Hexagonal Mg2Ni3As from first principles

The starting structure is a guess, made by putting other elements into another crystal's structure, and relaxing or resizing it with learned potentials.

Method
Structure relaxed by r2SCAN in our DFT code. Also run on that structure: the hybrid HSE06 (our DFT code). Relaxed separately: PBEsol (our DFT code).

Computing times, on virtual CPUs of a shared AMD EPYC server
Method | k-points | One run
r2SCAN (our DFT code) | 8×8×4 | 53 s on 1 CPU
r2SCAN (VASP) | 8×8×4 | not given
PBEsol (our DFT code) | 8×8×4 | 38 s on 1 CPU
r2SCAN-L (VASP) | 8×8×4 | not given
r2SCAN (our DFT code, second run) | 8×8×4 | 34 s on 1 CPU
HSE06 (our DFT code) | 8×8×4 | 42 s on 8 CPUs
HSEsol (our DFT code) | 8×8×4 | 42 s on 8 CPUs
PBEsol+DMFT (w2dynamics) | 8×8×4 | not given
One run is the wall time to compute the 12-atom cell from scratch, at fixed geometry with those k-points, plus any analysis of its bands, orbitals and charges, which differs between methods. DMFT's k-points and times are for primitive cells, which can have fewer atoms, and one run covers its bands and all the iterations of its loop.

The properties listed below are for a state with no moment on Ni. HSE06 tends to make a metal's bands too wide and its moments too large, so a GGA is often nearer to measurement. The density of states is a broadened average over interpolated bands, and can be 20% or more from the value at the Fermi level itself.

Properties
Formation energy (eV/atom): r2SCAN gives −0.387, PBEsol gives −0.416
Volume per atom (Å³): r2SCAN gives 13.37, PBEsol gives 13.28
Bulk modulus (GPa): PBEsol gives 133
Density of states within 0.4 eV of E_F (states/eV per atom): r2SCAN gives 0.48, HSE06 gives 0.36, PBEsol gives 0.51
Shear modulus (GPa): PBEsol gives 74
Debye temperature from elasticity (K): PBEsol gives 481

It has no band gap in r2SCAN, and the states at the Fermi level are mainly Ni d. It has none in HSE06 or HSEsol either. The machine-learned potential PET-OMat-S disagrees on the shear modulus, giving 54 GPa. Dynamical mean-field theory (PBEsol+DMFT in w2dynamics; U = 8.5 eV and J = 0.93 eV on Ni d; a static U of 2 eV on As p) describes the paramagnet at 600 K. Such results depend on U and J, and some true Mott insulators stay metals. The paramagnet is a Fermi liquid. It has a mass enhancement of 1.4 and no large unscreened d moment.

Experiment
A sample of this composition has been made, with a cell that fits Fd-3m (Keimes et al., 1992).

Stability
At 0 K, PBEsol finds no imaginary vibration at the zone centre.

Structure
The crystal is hexagonal (P63/mmc). Its primitive cell in fractional coordinates:
a, b, c = 4.977, 4.977, 7.479 Å; α, β, γ = 90°, 90°, 120°
Mg 0.3333 0.6667 0.0635
Mg 0.6667 0.3333 0.9365
Mg 0.6667 0.3333 0.5635
Mg 0.3333 0.6667 0.4365
Ni 0.8288 0.6577 0.25
Ni 0.1712 0.3423 0.75
Ni 0.1712 0.8288 0.75
Ni 0.8288 0.1712 0.25
Ni 0.3423 0.1712 0.25
Ni 0.6577 0.8288 0.75
As 0 0 0
As 0 0 0.5